Relaxed structures: ZrCrCN

Films of ZrCrCN with (11-20) faces were cut to different thicknesses. Each has the bulk's composition, and bare surfaces. The in-plane lattice was held at the bulk's, and all atoms relaxed.

ZrCrCN (P3m1), spin-polarized, relaxed in PBEsol:
{"group": "P3m1", "cell": {"a": 3.019, "c": 5.396}, "sites": [["C", "1a", 0, 0, 0.714], ["Cr", "1c", "2/3", "1/3", 0.5079], ["N", "1b", "1/3", "2/3", 0.2708], ["Zr", "1c", "2/3", "1/3", 0.0073]]}

The (11-20) surface of ZrCrCN (P3m1), 4.5 Å film, spin-polarized, relaxed in PBEsol:
12
Lattice="5.3957 0 0 0 5.2288 0 0 0 16.0205" pbc="T T F"
Zr 5.391 0.891 6.387
N 3.876 2.351 6.646
C 1.525 4.589 6.637
Cr 2.713 0.861 6.886
C 1.406 1.773 8.01
Cr 2.676 3.535 8.01
Zr 5.362 3.48 8.01
N 4.013 5.201 8.01
Cr 2.713 0.861 9.135
N 3.876 2.351 9.375
C 1.525 4.589 9.384
Zr 5.391 0.891 9.634

The (11-20) surface of ZrCrCN (P3m1), 6.0 Å film, spin-polarized, relaxed in PBEsol:
16
Lattice="5.3957 0 0 0 5.2288 0 0 0 17.5308" pbc="T T F"
Zr 0.026 0.913 6.446
C 1.557 4.616 6.648
N 3.798 2.347 6.68
Cr 2.725 0.903 7.188
Cr 2.581 3.466 7.685
N 4.116 5.127 7.806
Zr 5.339 3.468 7.876
C 1.44 1.819 8.086
C 1.44 4.433 9.445
Zr 5.339 0.853 9.655
N 4.116 2.513 9.725
Cr 2.581 0.852 9.846
Cr 2.725 3.517 10.343
C 1.557 2.002 10.883
N 3.798 4.961 10.851
Zr 0.026 3.527 11.084

The (11-20) surface of ZrCrCN (P3m1), 7.6 Å film, spin-polarized, relaxed in PBEsol:
20
Lattice="5.3957 0 0 0 5.2288 0 0 0 19.041" pbc="T T F"
Zr 5.363 0.889 6.421
N 3.809 2.37 6.657
C 1.527 4.619 6.657
Cr 2.671 0.947 7.072
Cr 2.667 3.623 7.82
Zr 5.357 3.444 7.867
N 3.95 5.171 8.008
C 1.471 1.802 8.086
Cr 2.696 0.534 9.521
Zr 5.372 0.868 9.521
N 4.185 2.624 9.521
C 1.565 4.273 9.521
C 1.471 1.802 10.955
N 3.95 5.171 11.033
Zr 5.357 3.444 11.174
Cr 2.667 3.623 11.221
Cr 2.671 0.947 11.969
N 3.809 2.37 12.384
C 1.527 4.619 12.384
Zr 5.363 0.889 12.62

The (11-20) surface of ZrCrCN (P3m1), 9.1 Å film, spin-polarized, relaxed in PBEsol:
24
Lattice="5.3957 0 0 0 5.2288 0 0 0 20.5513" pbc="T T F"
Zr 0.116 0.881 6.376
N 3.881 2.305 6.717
C 1.675 4.597 6.689
Cr 2.795 0.868 7.218
N 4.2 5.063 7.722
Zr 0.078 3.466 7.798
Cr 2.743 3.46 7.901
C 1.445 1.757 8.093
Zr 5.152 0.904 9.462
C 1.376 4.476 9.513
N 3.75 2.638 9.588
Cr 2.465 0.956 9.882
Cr 2.465 3.571 10.67
N 3.75 0.024 10.963
C 1.376 1.861 11.038
Zr 5.152 3.518 11.09
C 1.445 4.372 12.458
Cr 2.743 0.846 12.651
Zr 0.078 0.852 12.753
N 4.2 2.449 12.829
Cr 2.795 3.482 13.333
N 3.881 4.92 13.834
C 1.675 1.983 13.863
Zr 0.116 3.495 14.175
